Relaxed structures: W5Ag

The outermost plane of W on both faces of a (010) film of W5Ag was replaced by Ta or Re. The film has 18 atoms in its cell. They relaxed, at the in-plane lattice that an earlier step gave it.

A (010) film of W5Ag, about 14 Å thick ({100} on the underlying cubic axes), relaxed in PBEsol:
18
Lattice="4.5387 0 0 0 4.5348 0 0 0 25.5164" pbc="T T F"
W 0 0 6.721
W 2.269 2.267 6.724
W 2.269 0 8.073
Ag 0 2.267 8.127
W 0 0 9.741
W 2.269 2.267 9.709
W 2.269 0 11.151
W 0 2.267 11.156
Ag 0 0 12.758
W 2.269 2.267 12.758
W 2.269 0 14.366
W 0 2.267 14.36
W 0 0 15.775
W 2.269 2.267 15.808
W 2.269 0 17.443
Ag 0 2.267 17.389
W 0 0 18.796
W 2.269 2.267 18.792

A (010) film of W5Ag, about 14 Å thick ({100} on the underlying cubic axes), relaxed in r2SCAN:
18
Lattice="4.5387 0 0 0 4.5348 0 0 0 25.5164" pbc="T T F"
W 0 0 6.647
W 2.269 2.267 6.645
W 2.269 0 8.02
Ag 0 2.267 8.084
W 0 0 9.715
W 2.269 2.267 9.682
W 2.269 0 11.131
W 0 2.267 11.133
Ag 0 0 12.758
W 2.269 2.267 12.758
W 2.269 0 14.386
W 0 2.267 14.383
W 0 0 15.801
W 2.269 2.267 15.834
Ag 0 2.267 17.432
W 2.269 0 17.496
W 0 0 18.87
W 2.269 2.267 18.871

A (010) film of W5Ag, about 14 Å thick ({100} on the underlying cubic axes), with Ta for the outermost W, relaxed in PBEsol:
18
Lattice="4.5387 0 0 0 4.5348 0 0 0 25.0756" pbc="T T F"
Ta 0 0 6.37
Ta 2.269 2.267 6.371
W 2.269 0 7.854
Ag 0 2.267 7.89
W 0 0 9.528
W 2.269 2.267 9.489
W 0 2.267 10.932
W 2.269 0 10.951
Ag 0 0 12.538
W 2.269 2.267 12.538
W 2.269 0 14.125
W 0 2.267 14.143
W 0 0 15.548
W 2.269 2.267 15.586
W 2.269 0 17.222
Ag 0 2.267 17.186
Ta 0 0 18.706
Ta 2.269 2.267 18.705

A (010) film of W5Ag, about 14 Å thick ({100} on the underlying cubic axes), with Ta for the outermost W, relaxed in r2SCAN:
18
Lattice="4.5387 0 0 0 4.5348 0 0 0 25.0756" pbc="T T F"
Ta 0 0 6.276
Ta 2.269 2.267 6.278
W 2.269 0 7.794
Ag 0 2.267 7.857
W 0 0 9.498
W 2.269 2.267 9.459
W 2.269 0 10.926
W 0 2.267 10.908
Ag 0 0 12.538
W 2.269 2.267 12.538
W 2.269 0 14.149
W 0 2.267 14.168
W 0 0 15.577
W 2.269 2.267 15.616
Ag 0 2.267 17.218
W 2.269 0 17.282
Ta 0 0 18.8
Ta 2.269 2.267 18.798

A (010) film of W5Ag, about 14 Å thick ({100} on the underlying cubic axes), with Re for the outermost W, relaxed in PBEsol:
18
Lattice="4.5387 0 0 0 4.5348 0 0 0 25.0756" pbc="T T F"
Re 0 0 6.588
Re 2.269 2.267 6.588
W 2.269 0 7.83
Ag 0 2.267 7.955
W 0 0 9.519
W 2.269 2.267 9.492
W 2.269 0 10.904
W 0 2.267 10.935
Ag 0 0 12.538
W 2.269 2.267 12.538
W 0 2.267 14.141
W 2.269 0 14.171
W 0 0 15.557
W 2.269 2.267 15.584
Ag 0 2.267 17.121
W 2.269 0 17.245
Re 0 0 18.487
Re 2.269 2.267 18.488

A (010) film of W5Ag, about 14 Å thick ({100} on the underlying cubic axes), with Re for the outermost W, relaxed in r2SCAN:
18
Lattice="4.5387 0 0 0 4.5348 0 0 0 25.0756" pbc="T T F"
Re 0 0 6.516
Re 2.269 2.267 6.513
W 2.269 0 7.777
Ag 0 2.267 7.907
W 0 0 9.494
W 2.269 2.267 9.467
W 2.269 0 10.885
W 0 2.267 10.912
Ag 0 0 12.538
W 2.269 2.267 12.538
W 2.269 0 14.191
W 0 2.267 14.163
W 0 0 15.582
W 2.269 2.267 15.608
Ag 0 2.267 17.168
W 2.269 0 17.299
Re 0 0 18.56
Re 2.269 2.267 18.562
